Relaxed structures: Sc4SbTe4

In Sc4SbTe4, a fraction x of the Te atoms was replaced by S. Every composition used one cell of 9 atoms with 4 of these sites, and the atoms and the lattice relaxed.

Sc4SbTe3S (Cm), relaxed in PBEsol:
{"group": "Cm", "cell": {"a": 13.316, "b": 3.93, "c": 9.761, "beta": 118.89}, "sites": [["S", "2a", 0.2887, 0.5, 0.1885], ["Sb", "2a", 0.4933, 0.5, 0.0081], ["Sc", "2a", 0.1037, 0.5, 0.9164], ["Sc", "2a", 0.21, 0, 0.2939], ["Sc", "2a", 0.306, 0.5, 0.6909], ["Sc", "2a", 0.3863, 0, 0.1133], ["Te", "2a", 0.1018, 0.5, 0.4007], ["Te", "2a", 0.1968, 0, 0.7943], ["Te", "2a", 0.4134, 0, 0.5939]]}

Sc4SbTe3S (Cm), relaxed in HSE06:
{"group": "Cm", "cell": {"a": 13.457, "b": 3.988, "c": 9.905, "beta": 118.93}, "sites": [["S", "2a", 0.2875, 0.5, 0.1848], ["Sb", "2a", 0.4937, 0.5, 0.0074], ["Sc", "2a", 0.1021, 0.5, 0.9157], ["Sc", "2a", 0.2099, 0, 0.292], ["Sc", "2a", 0.3049, 0.5, 0.6923], ["Sc", "2a", 0.3889, 0, 0.1138], ["Te", "2a", 0.1046, 0.5, 0.3986], ["Te", "2a", 0.1985, 0, 0.7993], ["Te", "2a", 0.4099, 0, 0.596]]}

Sc4SbTe2S2 (C2/m), relaxed in PBEsol:
{"group": "C2/m", "cell": {"a": 13.042, "b": 3.807, "c": 9.536, "beta": 117.74}, "sites": [["S", "4i", 0.2104, 0, 0.8143], ["Sb", "2a", 0, 0, 0], ["Sc", "4i", 0.1157, 0.5, 0.9003], ["Sc", "4i", 0.2083, 0, 0.2963], ["Te", "4i", 0.093, 0.5, 0.4022]]}

Sc4SbTe2S2 (C2/m), relaxed in HSE06:
{"group": "C2/m", "cell": {"a": 13.147, "b": 3.866, "c": 9.681, "beta": 117.78}, "sites": [["S", "4i", 0.2119, 0, 0.8186], ["Sb", "2a", 0, 0, 0], ["Sc", "4i", 0.1133, 0.5, 0.8998], ["Sc", "4i", 0.208, 0, 0.2947], ["Te", "4i", 0.0961, 0.5, 0.4007]]}

Sc4SbTeS3 (Cm), relaxed in PBEsol:
{"group": "Cm", "cell": {"a": 12.776, "b": 3.763, "c": 9.35, "beta": 118.56}, "sites": [["S", "2a", 0.1033, 0.5, 0.3908], ["S", "2a", 0.2129, 0, 0.8171], ["S", "2a", 0.2933, 0.5, 0.1992], ["Sb", "2a", 0.4916, 0.5, 0.9888], ["Sc", "2a", 0.1206, 0.5, 0.9064], ["Sc", "2a", 0.1955, 0, 0.299], ["Sc", "2a", 0.2755, 0.5, 0.6791], ["Sc", "2a", 0.3995, 0, 0.1271], ["Te", "2a", 0.4077, 0, 0.5926]]}

Sc4SbTeS3 (Cm), relaxed in HSE06:
{"group": "Cm", "cell": {"a": 12.907, "b": 3.816, "c": 9.468, "beta": 118.65}, "sites": [["S", "2a", 0.106, 0.5, 0.3898], ["S", "2a", 0.213, 0, 0.8191], ["S", "2a", 0.2923, 0.5, 0.1948], ["Sb", "2a", 0.4925, 0.5, 0.9907], ["Sc", "2a", 0.1181, 0.5, 0.9051], ["Sc", "2a", 0.1958, 0, 0.2989], ["Sc", "2a", 0.2764, 0.5, 0.6823], ["Sc", "2a", 0.4013, 0, 0.1258], ["Te", "2a", 0.4045, 0, 0.5937]]}

Sc4SbS4 (C2/m), relaxed in PBEsol:
{"group": "C2/m", "cell": {"a": 12.641, "b": 3.716, "c": 9.287, "beta": 120.45}, "sites": [["S", "4i", 0.1066, 0.5, 0.3933], ["S", "4i", 0.2058, 0, 0.8024], ["Sb", "2a", 0, 0, 0], ["Sc", "4i", 0.1041, 0.5, 0.8796], ["Sc", "4i", 0.2127, 0, 0.3191]]}

Sc4SbS4 (C2/m), relaxed in HSE06:
{"group": "C2/m", "cell": {"a": 12.774, "b": 3.763, "c": 9.387, "beta": 120.54}, "sites": [["S", "4i", 0.1094, 0.5, 0.3926], ["S", "4i", 0.2058, 0, 0.8048], ["Sb", "2a", 0, 0, 0], ["Sc", "4i", 0.1023, 0.5, 0.8802], ["Sc", "4i", 0.2129, 0, 0.3173]]}
